Relaxed structures: Ca2Nb2O7

In Ca2Nb2O7, every Ca atom was replaced by Mg, Sr or Ba. Each began in the structure of Ca2Nb2O7, and the atoms and the lattice relaxed within its symmetry.

Sr2Nb2O7 (C2/m), held on the lattice of Ca2Nb2O7, relaxed in r2SCAN:
{"group": "C2/m", "cell": {"a": 6.794, "b": 9.643, "c": 5.47, "beta": 101.04}, "sites": [["Nb", "4i", 0.2445, 0.5, 0.5934], ["O", "2c", 0, 0, 0.5], ["O", "4i", 0.0647, 0.5, 0.2889], ["O", "8j", 0.2365, 0.1609, 0.2312], ["Sr", "4g", 0, 0.3065, 0]]}
